Relaxed structures: Ge2Sb4SeTe7

Sheets with different numbers of (100) layers were taken from layered Ge2Sb4SeTe7, stacked as in the bulk. Indices refer to the conventional cell of the ordered crystal (Cm). On the hexagonal axes of the simpler crystal in which Se and Te aren't told apart, (100) is of the type {0001}. Each sheet stands free in vacuum, and its atoms and in-plane lattice relaxed.

Ge2Sb4SeTe7 (Cm), relaxed in r2SCAN+rVV10:
{"group": "Cm", "cell": {"a": 27.927, "b": 4.214, "c": 7.288, "beta": 94.92}, "sites": [["Ge", "2a", 0.1426, 0, 0.7151], ["Ge", "2a", 0.1426, 0.5, 0.2136], ["Sb", "2a", 0.0022, 0, 0.9946], ["Sb", "2a", 0.3618, 0.5, 0.2929], ["Sb", "2a", 0.3662, 0, 0.78], ["Sb", "2a", 0.4995, 0, 0.5078], ["Se", "2a", 0.4338, 0.5, 0.6449], ["Te", "2a", 0.0615, 0, 0.3561], ["Te", "2a", 0.0659, 0.5, 0.8548], ["Te", "2a", 0.193, 0.5, 0.5646], ["Te", "2a", 0.1935, 0, 0.0648], ["Te", "2a", 0.2994, 0, 0.4346], ["Te", "2a", 0.3049, 0.5, 0.9313], ["Te", "2a", 0.433, 0, 0.1447]]}

Ge2Sb4SeTe7 (Cm), relaxed in rVV10:
{"group": "Cm", "cell": {"a": 27.928, "b": 4.32, "c": 7.476, "beta": 95.06}, "sites": [["Ge", "2a", 0.3543, 0.5, 0.2844], ["Ge", "2a", 0.3543, 0, 0.7852], ["Sb", "2a", 0.0009, 0.5, 0.4931], ["Sb", "2a", 0.1369, 0.5, 0.22], ["Sb", "2a", 0.1408, 0, 0.7082], ["Sb", "2a", 0.4985, 0.5, 0.0066], ["Se", "2a", 0.0669, 0, 0.3544], ["Te", "2a", 0.0679, 0.5, 0.8555], ["Te", "2a", 0.1988, 0, 0.0691], ["Te", "2a", 0.2034, 0.5, 0.5658], ["Te", "2a", 0.3024, 0.5, 0.934], ["Te", "2a", 0.3029, 0, 0.4342], ["Te", "2a", 0.434, 0, 0.1454], ["Te", "2a", 0.4381, 0.5, 0.6441]]}

A sheet of Ge2Sb4SeTe7 (Cm), 1 layer, relaxed in r2SCAN+rVV10:
14
Lattice="4.193 0 0 0 7.2446 0 0 0 24.1548" pbc="T T F"
Te 0 0.015 6.564
Te 2.096 3.623 6.571
Ge 2.096 1.207 7.981
Ge 0 4.842 7.961
Te 2.096 6.035 10.159
Te 0 2.439 10.289
Sb 0 7.213 11.918
Sb 2.096 3.687 12.024
Te 2.096 1.203 13.891
Se 0 4.814 13.89
Sb 2.096 5.967 15.756
Sb 0 2.458 15.863
Te 0 7.212 17.459
Te 2.096 3.62 17.617

A sheet of Ge2Sb4SeTe7 (Cm), 1 layer, relaxed in rVV10:
14
Lattice="4.2758 0 0 0 7.3937 0 0 0 24.1548" pbc="T T F"
Te 0 0.02 6.415
Te 2.138 3.7 6.417
Ge 0 4.944 7.839
Ge 2.138 1.24 7.86
Te 2.138 6.155 10.156
Te 0 2.485 10.275
Sb 0 7.358 11.94
Sb 2.138 3.757 12.033
Te 2.138 1.228 13.944
Se 0 4.915 13.938
Sb 2.138 6.091 15.85
Sb 0 2.504 15.96
Te 0 7.359 17.585
Te 2.138 3.698 17.734

A sheet of Ge2Sb4SeTe7 (Cm), 2 layers, relaxed in r2SCAN+rVV10:
28
Lattice="4.2019 0 0 0 7.2617 0 0 0 38.0679" pbc="T T F"
Te 0 0.018 6.525
Te 2.101 3.633 6.528
Ge 2.101 1.213 7.937
Ge 0 4.854 7.916
Te 2.101 6.047 10.104
Te 0 2.443 10.232
Sb 0 7.223 11.857
Sb 2.101 3.691 11.959
Te 2.101 1.207 13.824
Se 0 4.831 13.821
Sb 2.101 5.984 15.679
Sb 0 2.462 15.786
Te 0 7.231 17.392
Te 2.101 3.631 17.541
Te 2.101 1.203 20.555
Te 0 4.831 20.566
Ge 0 2.403 21.976
Ge 2.101 6.047 21.967
Te 0 7.247 24.134
Te 2.101 3.646 24.268
Sb 2.101 1.168 25.889
Sb 0 4.896 26.005
Se 2.101 6.022 27.849
Te 0 2.405 27.85
Sb 0 7.179 29.719
Sb 2.101 3.664 29.819
Te 2.101 1.165 31.408
Te 0 4.827 31.566

A sheet of Ge2Sb4SeTe7 (Cm), 2 layers, relaxed in rVV10:
28
Lattice="4.3004 0 0 0 7.4408 0 0 0 38.0679" pbc="T T F"
Te 0 0.022 6.397
Te 2.15 3.728 6.39
Ge 2.15 1.255 7.822
Ge 0 4.973 7.802
Te 2.15 6.192 10.103
Te 0 2.495 10.22
Sb 0 7.387 11.879
Sb 2.15 3.771 11.958
Se 0 4.96 13.845
Te 2.15 1.239 13.857
Sb 2.15 6.134 15.75
Sb 0 2.516 15.863
Te 0 7.411 17.491
Te 2.15 3.728 17.627
Te 2.15 1.23 20.444
Te 0 4.95 20.454
Ge 0 2.465 21.885
Ge 2.15 6.193 21.883
Te 0 7.423 24.146
Te 2.15 3.729 24.266
Sb 2.15 1.192 25.925
Sb 0 5.012 26.013
Te 0 2.466 27.896
Se 2.15 6.177 27.884
Sb 0 7.361 29.797
Sb 2.15 3.753 29.907
Te 2.15 1.195 31.507
Te 0 4.954 31.66
